Relaxed structures: Sn5Ge4Si3

In Sn5Ge4Si3, every Ge atom was replaced by C or Pb. Each began in the structure of Sn5Ge4Si3, and the atoms and the lattice relaxed within its symmetry.

Sn5Ge4Si3 (P3m1), relaxed in PBEsol (GPAW):
{"group": "P3m1", "cell": {"a": 4.195, "c": 20.973}, "sites": [["Ge", "1a", 0, 0, 0.4928], ["Ge", "1a", 0, 0, 0.6957], ["Ge", "1c", "2/3", "1/3", 0.8446], ["Ge", "1c", "2/3", "1/3", 0.9631], ["Si", "1a", 0, 0, 0.1323], ["Si", "1a", 0, 0, 0.8118], ["Si", "1c", "2/3", "1/3", 0.6628], ["Sn", "1a", 0, 0, 0.0081], ["Sn", "1a", 0, 0, 0.368], ["Sn", "1c", "2/3", "1/3", 0.1743], ["Sn", "1c", "2/3", "1/3", 0.308], ["Sn", "1c", "2/3", "1/3", 0.5385]]}

Sn5C4Si3 (P3m1), unstable to distortion according to a learned potential, relaxed in r2SCAN (VASP):
{"group": "P3m1", "cell": {"a": 3.268, "c": 23.118}, "sites": [["C", "1a", 0, 0, 0.5435], ["C", "1a", 0, 0, 0.7228], ["C", "1c", "2/3", "1/3", 0.8335], ["C", "1c", "2/3", "1/3", 0.9008], ["Si", "1a", 0, 0, 0.061], ["Si", "1a", 0, 0, 0.805], ["Si", "1c", "2/3", "1/3", 0.6967], ["Sn", "1a", 0, 0, 0.4491], ["Sn", "1a", 0, 0, 0.946], ["Sn", "1c", "2/3", "1/3", 0.1619], ["Sn", "1c", "2/3", "1/3", 0.2969], ["Sn", "1c", "2/3", "1/3", 0.5825]]}

Sn5C4Si3 (P3m1), unstable to distortion according to a learned potential, relaxed in PBEsol (GPAW):
{"group": "P3m1", "cell": {"a": 3.25, "c": 22.692}, "sites": [["C", "1a", 0, 0, 0.5378], ["C", "1a", 0, 0, 0.7205], ["C", "1c", "2/3", "1/3", 0.8337], ["C", "1c", "2/3", "1/3", 0.901], ["Si", "1a", 0, 0, 0.0671], ["Si", "1a", 0, 0, 0.8042], ["Si", "1c", "2/3", "1/3", 0.6938], ["Sn", "1a", 0, 0, 0.4419], ["Sn", "1a", 0, 0, 0.9491], ["Sn", "1c", "2/3", "1/3", 0.1693], ["Sn", "1c", "2/3", "1/3", 0.3037], ["Sn", "1c", "2/3", "1/3", 0.5778]]}

Sn5Pb4Si3 (P3m1), relaxed in PBEsol (GPAW):
{"group": "P3m1", "cell": {"a": 4.474, "c": 22.4}, "sites": [["Pb", "1a", 0, 0, 0.4816], ["Pb", "1a", 0, 0, 0.6874], ["Pb", "1c", "2/3", "1/3", 0.8447], ["Pb", "1c", "2/3", "1/3", 0.9777], ["Si", "1a", 0, 0, 0.1465], ["Si", "1a", 0, 0, 0.8078], ["Si", "1c", "2/3", "1/3", 0.6496], ["Sn", "1a", 0, 0, 0.0304], ["Sn", "1a", 0, 0, 0.3529], ["Sn", "1c", "2/3", "1/3", 0.1803], ["Sn", "1c", "2/3", "1/3", 0.3071], ["Sn", "1c", "2/3", "1/3", 0.534]]}

Sn5Pb4Si3 (P3m1), held on the lattice of Sn5Ge4Si3, relaxed in r2SCAN (VASP):
{"group": "P3m1", "cell": {"a": 4.213, "c": 21.044}, "sites": [["Pb", "1a", 0, 0, 0.4812], ["Pb", "1a", 0, 0, 0.6884], ["Pb", "1c", "2/3", "1/3", 0.8437], ["Pb", "1c", "2/3", "1/3", 0.9753], ["Si", "1a", 0, 0, 0.1471], ["Si", "1a", 0, 0, 0.8091], ["Si", "1c", "2/3", "1/3", 0.6522], ["Sn", "1a", 0, 0, 0.0301], ["Sn", "1a", 0, 0, 0.3534], ["Sn", "1c", "2/3", "1/3", 0.1783], ["Sn", "1c", "2/3", "1/3", 0.3054], ["Sn", "1c", "2/3", "1/3", 0.5358]]}

Sn5Pb4Si3 (P3m1), held on the lattice of Sn5Ge4Si3, relaxed in PBEsol (GPAW):
{"group": "P3m1", "cell": {"a": 4.19, "c": 21.044}, "sites": [["Pb", "1a", 0, 0, 0.4807], ["Pb", "1a", 0, 0, 0.6886], ["Pb", "1c", "2/3", "1/3", 0.8437], ["Pb", "1c", "2/3", "1/3", 0.9748], ["Si", "1a", 0, 0, 0.1476], ["Si", "1a", 0, 0, 0.8089], ["Si", "1c", "2/3", "1/3", 0.6525], ["Sn", "1a", 0, 0, 0.0307], ["Sn", "1a", 0, 0, 0.3534], ["Sn", "1c", "2/3", "1/3", 0.1782], ["Sn", "1c", "2/3", "1/3", 0.3047], ["Sn", "1c", "2/3", "1/3", 0.5361]]}
